Relaxed structures: InGa4Sb5

A uniaxial stress strained InGa4Sb5 along [0001]. Positive strain is tensile. Indices refer to the conventional cell of the ordered crystal (R3m). On the cubic axes of the simpler crystal in which Ga and In aren't told apart, [0001] is of the type <111>. The atoms and the rest of the lattice relaxed, so that the only stress is the imposed one.

InGa4Sb5 (R3m), -0.5% uniaxial strain along [0001], relaxed in PBEsol (VASP):
{"group": "R3m", "cell": {"a": 4.388, "c": 53.398}, "sites": [["Ga", "3a", 0, 0, 0.002], ["Ga", "3a", 0, 0, 0.1977], ["Ga", "3a", 0, 0, 0.4006], ["Ga", "3a", 0, 0, 0.7991], ["In", "3a", 0, 0, 0.6004], ["Sb", "3a", 0, 0, 0.0515], ["Sb", "3a", 0, 0, 0.247], ["Sb", "3a", 0, 0, 0.4501], ["Sb", "3a", 0, 0, 0.6529], ["Sb", "3a", 0, 0, 0.8487]]}

InGa4Sb5 (R3m), -1% uniaxial strain along [0001], relaxed in PBEsol (VASP):
{"group": "R3m", "cell": {"a": 4.395, "c": 53.129}, "sites": [["Ga", "3a", 0, 0, 0.0019], ["Ga", "3a", 0, 0, 0.1976], ["Ga", "3a", 0, 0, 0.4005], ["Ga", "3a", 0, 0, 0.799], ["In", "3a", 0, 0, 0.6004], ["Sb", "3a", 0, 0, 0.0516], ["Sb", "3a", 0, 0, 0.2471], ["Sb", "3a", 0, 0, 0.4502], ["Sb", "3a", 0, 0, 0.653], ["Sb", "3a", 0, 0, 0.8487]]}

InGa4Sb5 (R3m), -1.5% uniaxial strain along [0001], relaxed in PBEsol (VASP):
{"group": "R3m", "cell": {"a": 4.401, "c": 52.861}, "sites": [["Ga", "3a", 0, 0, 0.2011], ["Ga", "3a", 0, 0, 0.5996], ["Ga", "3a", 0, 0, 0.8025], ["Ga", "3a", 0, 0, 0.9981], ["In", "3a", 0, 0, 0.3997], ["Sb", "3a", 0, 0, 0.1513], ["Sb", "3a", 0, 0, 0.3469], ["Sb", "3a", 0, 0, 0.5498], ["Sb", "3a", 0, 0, 0.7529], ["Sb", "3a", 0, 0, 0.9483]]}

InGa4Sb5 (R3m), -1.5% uniaxial strain along [0001], other dimensions held, relaxed in PBEsol (VASP):
{"group": "R3m", "cell": {"a": 4.383, "c": 52.861}, "sites": [["Ga", "3a", 0, 0, 0.201], ["Ga", "3a", 0, 0, 0.5995], ["Ga", "3a", 0, 0, 0.8025], ["Ga", "3a", 0, 0, 0.9981], ["In", "3a", 0, 0, 0.3996], ["Sb", "3a", 0, 0, 0.1513], ["Sb", "3a", 0, 0, 0.3469], ["Sb", "3a", 0, 0, 0.5498], ["Sb", "3a", 0, 0, 0.7529], ["Sb", "3a", 0, 0, 0.9483]]}
